Relaxed structures from a DFT study of interstitial Ag in Si3N4 (P63/m)

They can include metastable forms and reference structures, such as a clean host or a free molecule. Learned potentials proposed many of the starting structures, and made any amorphous part.

A periodic cell (AgN48Si36, charge +2, net moment 1 μB), relaxed in DD-RSH-CAM:
85
Lattice="3.8028 -6.5866 5.8122 -7.6055 0 5.8122 -3.8028 -6.5866 -5.8122" pbc="T T T"
N -2.872 -8.885 -2.199
Si -1.553 -7.881 -2.191
N -6.158 -6.37 -2.19
N -2.465 -4.562 -2.194
N -1.048 -10.974 -0.751
Si -3.646 -9.327 -0.716
N -5.197 -8.583 -0.739
N -9.053 -6.796 -0.74
N -1.615 -6.828 -0.732
Si -6.197 -5.43 -0.749
Si -1.726 -5.056 -0.695
N -4.829 -4.369 -0.736
N -1.391 -1.993 -0.745
Si -0.264 -10.464 0.694
N -2.81 -8.817 0.718
N -0.03 -8.752 0.704
N -7.611 -8.733 0.748
Si -6.003 -8.123 0.713
Si -9.031 -7.766 0.688
Si -1.444 -7.768 0.741
N -6.094 -6.387 0.704
N -2.456 -4.579 0.743
Si -4.011 -3.825 0.692
N -3.805 -2.14 0.691
Si -2.21 -1.498 0.71
Si -5.975 -5.443 2.102
Si -9.354 -5.054 2.112
N -7.588 -4.439 2.098
N -0.015 -4.443 2.105
Si 0.153 -2.732 2.135
Si -2.413 -12.022 2.165
Si -5.398 -11.658 2.172
N -3.804 -11.01 2.197
N -1.034 -10.971 2.157
Si -3.597 -9.307 2.179
N -5.193 -8.631 2.155
N -9.224 -6.827 2.157
N -1.473 -6.804 2.168
Si 1.401 -5.436 2.179
Si -1.612 -5.086 2.179
N -4.77 -4.297 2.161
Si -7.403 -2.642 2.173
N -1.392 -1.981 2.156
N -6.23 -11.187 3.62
Si -7.819 -10.499 3.627
Si -0.262 -10.444 3.609
N -7.636 -8.754 3.626
N -2.807 -8.791 3.634
N -0.029 -8.748 3.612
Si -5.955 -8.183 3.624
Si 1.568 -8.107 3.622
Si -1.428 -7.739 3.63
N -5.697 -6.401 3.625
N 1.422 -6.383 3.619
Ag -7.752 -6.039 3.606
N -2.419 -4.607 3.626
Si -3.956 -3.846 3.629
N -6.586 -2.202 3.618
N -3.79 -2.148 3.624
Si -2.195 -1.502 3.618
Si -5.189 -1.149 3.615
Si -5.408 -11.657 5.061
N -3.802 -11.01 5.138
Si -3.593 -9.292 5.091
N -5.198 -8.638 5.098
N -1.468 -6.798 5.077
Si -5.98 -5.441 5.145
Si 1.376 -5.438 5.073
Si -1.614 -5.082 5.087
N -7.583 -4.443 5.108
N -0.024 -4.438 5.085
N -4.754 -4.311 5.099
Si -7.411 -2.658 5.056
N -6.279 -11.17 6.485
N -2.791 -8.781 6.539
Si -6.024 -8.14 6.534
Si -1.404 -7.727 6.528
N -6.107 -6.4 6.538
N 1.436 -6.371 6.525
N -2.424 -4.601 6.542
N -6.61 -2.222 6.513
Si -3.976 -3.86 6.571
N -5.202 -8.6 7.99
N -1.444 -6.794 7.983
N -4.826 -4.384 7.985

A periodic cell (AgN48Si36, charge -5), relaxed in DD-RSH-CAM:
85
Lattice="3.8028 -6.5866 5.8122 -7.6055 0 5.8122 -3.8028 -6.5866 -5.8122" pbc="T T T"
N -2.73 -9.019 -2.163
Si -1.597 -7.627 -2.159
N -7.13 -6.702 -2.153
N -2.376 -4.48 -2.163
Ag -4.007 -6.572 -2.113
Si -6.128 -5.434 -1.05
N -1.004 -10.952 -0.698
Si -3.64 -9.292 -0.702
N -5.281 -8.753 -0.667
N -9.205 -6.778 -0.659
N -1.261 -6.724 -0.65
Si -1.593 -5.02 -0.698
N -4.826 -4.146 -0.657
N -1.368 -1.925 -0.694
Si -0.189 -10.423 0.738
N -7.645 -8.765 0.734
N -2.805 -8.721 0.723
N 0.034 -8.714 0.702
Si -6.045 -8.07 0.723
Si -9.017 -7.708 0.747
Si -1.369 -7.721 0.735
N -6.195 -6.369 0.681
N -2.44 -4.604 0.752
Si -4.01 -3.831 0.768
N -3.808 -2.113 0.803
Si -2.211 -1.449 0.784
Si -6.242 -5.445 2.109
Si -5.394 -11.637 2.201
N -3.83 -10.957 2.172
N -1.019 -10.727 2.152
Si -3.618 -9.272 2.185
N -5.21 -8.529 2.2
N -1.433 -6.8 2.197
N -8.92 -6.73 2.152
Si 1.406 -5.41 2.216
Si -1.606 -5.077 2.192
Si -9.182 -5.013 2.182
N -4.817 -4.452 2.179
N -7.592 -4.351 2.196
N -0.012 -4.439 2.185
Si 0.163 -2.718 2.198
Si -7.356 -2.631 2.239
N -1.459 -2.146 2.171
Si -2.316 -11.993 2.532
Si -7.845 -10.416 3.65
N -7.686 -8.702 3.641
N -2.816 -8.731 3.643
Si -6.077 -8.072 3.637
N -6.2 -6.341 3.635
Si -4.033 -4.006 3.646
N -6.256 -11.146 3.65
Si -0.246 -10.408 3.656
N 0.021 -8.684 3.653
Si 1.61 -8.05 3.668
Si -1.408 -7.73 3.656
N 1.464 -6.328 3.675
N -2.445 -4.715 3.653
N -3.802 -2.37 3.659
N -6.537 -2.14 3.659
Si -2.255 -1.474 3.66
Si -4.876 -1.005 3.654
Si -5.39 -11.642 5.101
N -3.825 -10.976 5.113
Si -3.605 -9.297 5.099
N -5.183 -8.514 5.086
N -1.452 -6.792 5.104
Si -6.262 -5.421 5.099
Si -1.599 -5.066 5.12
N -4.829 -4.465 5.115
N -0.006 -4.426 5.128
N -7.607 -4.341 5.117
Si -7.367 -2.612 5.081
Si 1.413 -5.419 5.188
N -2.815 -8.751 6.549
Si -4.021 -3.891 6.538
N -6.218 -11.131 6.555
Si -5.989 -8.065 6.551
Si -1.426 -7.718 6.568
N -6.171 -6.35 6.573
N 1.459 -6.335 6.617
N -2.459 -4.617 6.553
N -6.598 -2.191 6.589
N -5.16 -8.504 8.016
N -1.584 -6.77 7.961
N -4.814 -4.386 7.998

A periodic cell (AgN48Si36, atomic moments summing to 0.6 μB), relaxed in r2SCAN:
85
Lattice="3.8028 -6.5866 5.8122 -7.6055 0 5.8122 -3.8028 -6.5866 -5.8122" pbc="T T T"
N -2.718 -8.872 -2.192
Ag -3.801 -6.585 -2.176
N -6.324 -6.38 -2.192
N -2.361 -4.504 -2.191
N -1.014 -11.005 -0.735
Si -3.585 -9.296 -0.733
N -5.198 -8.621 -0.737
N -9.022 -6.789 -0.734
N -1.34 -6.778 -0.735
Si -6.256 -5.417 -0.734
Si -1.56 -5.043 -0.733
N -4.863 -4.359 -0.735
N -1.367 -1.962 -0.735
Si -0.216 -10.494 0.716
N -7.607 -8.784 0.713
N -2.784 -8.751 0.704
N 0.006 -8.783 0.713
Si -6.016 -8.115 0.71
Si -8.979 -7.736 0.717
Si -1.369 -7.739 0.712
N -6.184 -6.384 0.703
N -2.434 -4.622 0.704
Si -4.017 -3.903 0.712
N -3.803 -2.189 0.713
Si -2.209 -1.527 0.716
Si -2.456 -12.004 2.162
Si -5.406 -11.652 2.168
N -3.822 -10.959 2.159
N -1.06 -10.952 2.165
Si -3.593 -9.247 2.164
N -5.177 -8.548 2.163
N -8.953 -6.777 2.165
N -1.415 -6.796 2.165
Si -6.21 -5.435 2.163
Si 1.39 -5.442 2.167
Si -1.6 -5.075 2.164
Si -9.165 -5.041 2.163
N -7.578 -4.381 2.159
N -4.812 -4.413 2.164
N -0.003 -4.418 2.159
Si -7.387 -2.662 2.168
Si 0.219 -2.712 2.162
N -1.39 -2.028 2.164
N -6.237 -11.205 3.623
Si -7.821 -10.498 3.62
Si -0.218 -10.479 3.62
N -7.591 -8.786 3.618
N -2.789 -8.753 3.619
N 0 -8.767 3.619
Si -6.006 -8.102 3.619
Si 1.597 -8.111 3.62
Si -8.963 -7.742 3.62
Si -1.385 -7.737 3.621
N -6.184 -6.378 3.618
N 1.419 -6.385 3.622
N -2.429 -4.625 3.619
Si -4.012 -3.917 3.619
N -6.584 -2.166 3.623
N -3.813 -2.203 3.618
Si -2.222 -1.537 3.619
Si -5.18 -1.147 3.62
Si -5.408 -11.652 5.077
N -3.823 -10.963 5.083
Si -3.594 -9.251 5.074
N -5.177 -8.552 5.072
N -1.411 -6.794 5.074
Si -6.212 -5.433 5.073
Si 1.391 -5.444 5.076
Si -1.596 -5.072 5.075
N -7.58 -4.377 5.083
N -4.815 -4.411 5.072
N 0.002 -4.416 5.083
Si -7.386 -2.66 5.077
N -6.236 -11.203 6.538
N -2.785 -8.752 6.526
Si -6.008 -8.105 6.525
Si -1.383 -7.737 6.527
N -6.185 -6.383 6.524
N 1.416 -6.386 6.537
N -2.433 -4.621 6.526
Si -4.013 -3.915 6.526
N -6.583 -2.168 6.538
N -5.172 -8.554 7.977
N -1.413 -6.788 7.978
N -4.82 -4.415 7.977
